Relaxed structures: CuAl3

Films of CuAl3 with (111) faces were cut to different thicknesses. Each has the bulk's composition, and bare surfaces. The in-plane lattice was held at the bulk's, and all atoms relaxed.

The (111) surface of CuAl3 (Pm-3m), 4.5 Å film, relaxed in PBE (Quantum ESPRESSO):
8
Lattice="5.5531 0 0 -2.7765 4.8091 0 0 0 15.2716" pbc="T T F"
Al 0 1.605 6.433
Al -1.387 4.007 6.433
Al 1.387 4.007 6.433
Cu 2.777 1.603 6.601
Cu 0 3.206 8.671
Al 1.39 0.802 8.838
Al 4.163 0.802 8.838
Al 2.777 3.204 8.838

The (111) surface of CuAl3 (Pm-3m), 6.8 Å film, relaxed in PBE (Quantum ESPRESSO):
12
Lattice="5.5531 0 0 -2.7765 4.8091 0 0 0 17.5431" pbc="T T F"
Al 0 1.626 6.487
Al -1.368 3.996 6.487
Al 1.368 3.996 6.487
Cu 2.777 1.603 6.625
Al 1.388 0.802 8.772
Al 4.165 0.802 8.772
Cu 0 3.206 8.772
Al 2.777 3.206 8.772
Cu 0 0 10.918
Al -1.368 2.416 11.056
Al 1.368 2.416 11.056
Al 0 4.786 11.056

The (111) surface of CuAl3 (Pm-3m), 9.1 Å film, relaxed in PBE (Quantum ESPRESSO):
16
Lattice="5.5531 0 0 -2.7765 4.8091 0 0 0 19.8147" pbc="T T F"
Al 0 1.621 6.487
Al -1.373 3.999 6.487
Al 1.373 3.999 6.487
Cu 2.777 1.603 6.672
Al 1.376 0.795 8.788
Al 4.177 0.795 8.788
Cu 0 3.206 8.845
Al 2.777 3.22 8.788
Cu 0 0 10.97
Al -1.376 2.412 11.026
Al 1.376 2.412 11.026
Al 0 4.795 11.026
Cu 2.777 1.603 13.143
Al 0 1.585 13.328
Al -1.404 4.017 13.328
Al 1.404 4.017 13.328

The (111) surface of CuAl3 (Pm-3m), 11.4 Å film, relaxed in PBE (Quantum ESPRESSO):
20
Lattice="5.5531 0 0 -2.7765 4.8091 0 0 0 22.0862" pbc="T T F"
Al 0 1.625 6.542
Al -1.369 3.997 6.542
Al 1.369 3.997 6.542
Cu 2.777 1.603 6.703
Al 1.379 0.796 8.814
Al 4.174 0.796 8.814
Al 2.777 3.217 8.814
Cu 0 3.206 8.891
Cu 0 0 11.043
Al 2.777 0 11.043
Al -1.388 2.405 11.043
Al 1.388 2.405 11.043
Cu 2.777 1.603 13.195
Al 0 1.592 13.272
Al -1.398 4.013 13.272
Al 1.398 4.013 13.272
Cu 0 3.206 15.383
Al 1.407 0.813 15.544
Al 4.146 0.813 15.544
Al 2.777 3.184 15.544
